Relaxed structures: Pb5S4Te

One point defect at a time was put into Pb5S4Te: S vacancy (site 2 of 2); Pb vacancy (site 1 of 3). The perfect cell has 30 atoms. Its lattice was held, and the atoms relaxed.

Pb5S4Te (Immm), relaxed in PBEsol:
{"group": "Immm", "cell": {"a": 4.241, "b": 6.05, "c": 21.237}, "sites": [["Pb", "2a", 0, 0, 0], ["Pb", "4i", 0, 0, 0.1971], ["Pb", "4i", 0, 0, 0.3889], ["S", "4j", 0, 0.5, 0.2053], ["S", "4j", 0, 0.5, 0.3997], ["Te", "2d", 0, 0.5, 0]]}

Pb5S4Te (Immm), relaxed in r2SCAN+rVV10:
{"group": "Immm", "cell": {"a": 4.271, "b": 6.093, "c": 21.376}, "sites": [["Pb", "2a", 0, 0, 0], ["Pb", "4i", 0, 0, 0.1971], ["Pb", "4i", 0, 0, 0.3891], ["S", "4j", 0, 0.5, 0.2052], ["S", "4j", 0, 0.5, 0.3995], ["Te", "2d", 0, 0.5, 0]]}

A neutral S vacancy (site 2 of 2) in Pb5S4Te (Immm), 30-atom cell, relaxed in r2SCAN:
29
Lattice="4.2947 6.1302 0 8.5893 -6.1302 0 -2.1473 -3.0651 -10.7534" pbc="T T T"
Pb 6.481 -3.064 -10.683
Pb 10.698 -3.067 -10.683
S 8.589 -3.065 -8.6
S -0.087 -3.061 -8.532
S 4.382 -3.07 -8.532
Pb 4.295 0 -8.42
Pb 4.303 -6.137 -8.333
Pb 8.581 -6.124 -8.333
Pb 2.147 -3.065 -6.481
Pb 6.401 -3.046 -6.459
Pb 2.188 3.046 -6.459
S 2.118 0.014 -6.375
S 6.471 -0.014 -6.375
S 6.442 -6.13 -6.319
S 4.287 -3.078 -4.434
S 4.302 3.078 -4.434
Pb 8.58 -6.117 -4.201
Pb 4.295 0 -4.237
Pb 8.598 -0.013 -4.201
Pb 6.548 -3.07 -2.459
Pb 10.631 -3.061 -2.459
Pb 6.442 3.065 -2.352
S 2.182 0.016 -2.182
S 6.408 -0.016 -2.182
S 10.737 0 -2.199
Te 8.589 -3.065 -0.064
Pb 4.295 0 -0.066
Te 4.328 -3.06 -0.039
Te 4.261 3.06 -0.039

A neutral S vacancy (site 2 of 2) in Pb5S4Te (Immm), 30-atom cell, relaxed in PBEsol:
29
Lattice="4.2414 6.0501 0 8.4829 -6.0501 0 -2.1207 -3.025 -10.6184" pbc="T T T"
Pb 2.121 -3.025 -10.592
Pb 6.379 -3.024 -10.605
Pb 10.587 -3.026 -10.605
S 8.483 -3.025 -8.472
S -0.046 -3.026 -8.44
S 4.288 -3.025 -8.44
Pb 4.241 0 -8.313
Pb 4.254 -6.056 -8.241
Pb 8.471 -6.045 -8.241
Pb 2.121 -3.025 -6.422
Pb 6.382 -3.016 -6.384
Pb 10.584 -3.034 -6.384
S 2.121 0.014 -6.276
S 6.362 -0.014 -6.276
S 6.362 -6.05 -6.242
S 4.248 -3.048 -4.358
S 4.235 3.048 -4.358
Pb 0.001 -0.014 -4.167
Pb 4.241 0 -4.18
Pb 8.482 0.014 -4.167
Pb 6.452 -3.019 -2.434
Pb 10.514 -3.031 -2.434
Pb 6.362 3.025 -2.337
S 2.121 0.017 -2.13
S 6.362 -0.017 -2.13
S 10.604 0 -2.148
Te 4.296 -3.019 -0.057
Te 4.187 3.019 -0.057
Te 8.483 -3.025 -0.026

A neutral S vacancy (site 2 of 2) in Pb5S4Te (Immm), 30-atom cell, relaxed in r2SCAN+rVV10:
29
Lattice="4.2714 6.0926 0 8.5428 -6.0926 0 -2.1357 -3.0463 -10.6882" pbc="T T T"
Pb 2.136 -3.046 -10.682
Pb 6.429 -3.045 -10.658
Pb 10.656 -3.047 -10.658
S -0.059 -3.045 -8.492
S 4.33 -3.048 -8.492
S 8.543 -3.046 -8.53
Pb 4.271 0 -8.366
Pb 4.284 -6.094 -8.297
Pb 8.531 -6.091 -8.297
Pb 2.136 -3.046 -6.455
Pb 10.666 -3.058 -6.413
Pb 6.42 -3.035 -6.413
S 6.407 -6.093 -6.285
S 2.124 0.013 -6.321
S 6.419 -0.013 -6.321
S 4.274 -3.067 -4.395
S 4.269 3.067 -4.395
Pb 8.543 -6.073 -4.19
Pb 4.271 0 -4.21
Pb 8.543 -0.019 -4.19
Pb 6.497 -3.046 -2.451
Pb 10.589 -3.047 -2.451
Pb 6.407 3.046 -2.353
S 2.145 0.016 -2.153
S 6.398 -0.016 -2.153
S 10.679 0 -2.171
Te 4.313 -3.041 -0.049
Te 8.543 -3.046 -0.041
Te 4.23 3.041 -0.049

A neutral Pb vacancy (site 1 of 3) in Pb5S4Te (Immm), 30-atom cell, relaxed in r2SCAN:
{"group": "C2/m", "cell": {"a": 7.485, "b": 21.507, "c": 10.553, "beta": 90.5}, "sites": [["Pb", "4g", 0, 0.1952, 0], ["Pb", "4g", 0, 0.39, 0], ["Pb", "4i", 0.1595, 0.5, 0.6825], ["Pb", "8j", 0.1661, 0.1097, 0.6681], ["Pb", "8j", 0.1696, 0.3036, 0.6668], ["S", "4h", 0, 0.1979, 0.5], ["S", "4h", 0, 0.4005, 0.5], ["S", "8j", 0.1672, 0.2953, 0.1642], ["S", "8j", 0.1793, 0.1062, 0.1763], ["Te", "2c", 0, 0, 0.5], ["Te", "4i", 0.1902, 0.5, 0.1526]]}

A neutral Pb vacancy (site 1 of 3) in Pb5S4Te (Immm), 30-atom cell, relaxed in PBEsol:
{"group": "C2/m", "cell": {"a": 7.389, "b": 21.237, "c": 10.419, "beta": 90.46}, "sites": [["Pb", "4g", 0, 0.1949, 0], ["Pb", "4g", 0, 0.3901, 0], ["Pb", "4i", 0.1562, 0.5, 0.6825], ["Pb", "8j", 0.1652, 0.1095, 0.6687], ["Pb", "8j", 0.1681, 0.3031, 0.6664], ["S", "4h", 0, 0.1994, 0.5], ["S", "4h", 0, 0.4014, 0.5], ["S", "8j", 0.1666, 0.2949, 0.1649], ["S", "8j", 0.178, 0.1054, 0.1749], ["Te", "2c", 0, 0, 0.5], ["Te", "4i", 0.1967, 0.5, 0.1496]]}

A neutral Pb vacancy (site 1 of 3) in Pb5S4Te (Immm), 30-atom cell, relaxed in r2SCAN+rVV10:
{"group": "C2/m", "cell": {"a": 7.441, "b": 21.376, "c": 10.493, "beta": 90.46}, "sites": [["Pb", "4g", 0, 0.1948, 0], ["Pb", "4g", 0, 0.3902, 0], ["Pb", "4i", 0.1574, 0.5, 0.6834], ["Pb", "8j", 0.166, 0.1093, 0.6685], ["Pb", "8j", 0.1689, 0.3033, 0.6665], ["S", "4h", 0, 0.1985, 0.5], ["S", "4h", 0, 0.4008, 0.5], ["S", "8j", 0.1667, 0.2951, 0.1645], ["S", "8j", 0.1786, 0.1056, 0.1756], ["Te", "2c", 0, 0, 0.5], ["Te", "4i", 0.1967, 0.5, 0.1493]]}
